MgAl2Te4 (R-3m)

MgAl2Te4 was built from MgAl2S4 (R-3m) by replacing S by Te.

Method
We optimised the atoms and lattice with plane-wave r2SCAN+D3(BJ) in VASP, keeping the symmetry. We then ran the hybrid HSE06+D3(BJ) (VASP) on the result.

Computing times, on virtual CPUs of a shared Intel Xeon server
Method | k-points | One run
r2SCAN+D3(BJ) (VASP) | 7×7×7 | 5.8 min on 1 CPU
r2SCAN+rVV10 (VASP) | 7×7×7 | 6.3 min on 1 CPU
TASK (VASP) | 7×7×7 | 3.8 min on 1 CPU
M05 (VASP) | 4×4×4 | 7.1 min on 4 CPUs
HSE06+D3(BJ) (VASP) | 4×4×4 | 4.5 min on 4 CPUs
One run is the wall time to compute the 7-atom cell from scratch, at fixed geometry with those k-points, plus any analysis of its bands, orbitals and charges, which differs between methods.

Spin-orbit coupling is left out of the properties listed below, though the crystal holds Te. For the thermal conductivity, force constants were fitted to randomly displaced supercells, with k-meshes of their own, for the phonons' Boltzmann equation with three-phonon, four-phonon and isotope scattering. The crystal is perfect, ordered and at its 0 K volume, and conduction and scattering by electrons are left out. With r2SCAN or PBEsol, half of about 90 measured crystals came within a fifth and nine in ten within a factor of 2, not counting the softest and most anharmonic, for which no value is given. Where no program gave Born charges under r2SCAN, PBEsol's were used, which in eleven tests changed a value by up to 4%. In about ten layered crystals, r2SCAN with dispersion was typically 40% too high along the layers, and 0.8 to 2.2 times the measured value across them. A learned potential lacks long-range dipole forces, and is typically 10 to 25% from DFT.

Properties
Method | Band gap (eV) | Formation energy (eV/atom) | Volume per atom (Å³) | Mean lattice thermal conductivity at 300 K (W/(m K))
r2SCAN+D3(BJ) | 1.11 | −0.651 | 30.81 | 6.9
HSE06+D3(BJ) | 1.45 | n/a | n/a | n/a

In r2SCAN+D3(BJ) the valence edge is mainly Te p. M05 typically makes a semiconductor's gap 0.8 eV too wide. The hybrid M05 in the program VASP disagrees on the band gap, giving 2.39 eV. Local-orbital LDA in the program SIESTA disagrees on the band gap, giving 0.56 eV.

Stability
At 0 K, r2SCAN+D3(BJ) finds no imaginary vibration at the zone centre.

Structure
The crystal is trigonal (R-3m). Its primitive cell in POSCAR format:
MgAl2Te4
1.0
4.2108 0 0
-2.1054 -3.6467 0
0 2.4311 -14.0446
Mg Al Te
1 2 4
Direct
0 0 0
0.7629 0.5259 0.2888
0.2371 0.4741 0.7112
0.8758 0.7516 0.6274
0.1242 0.2484 0.3726
0.7033 0.4066 0.1099
0.2967 0.5934 0.8901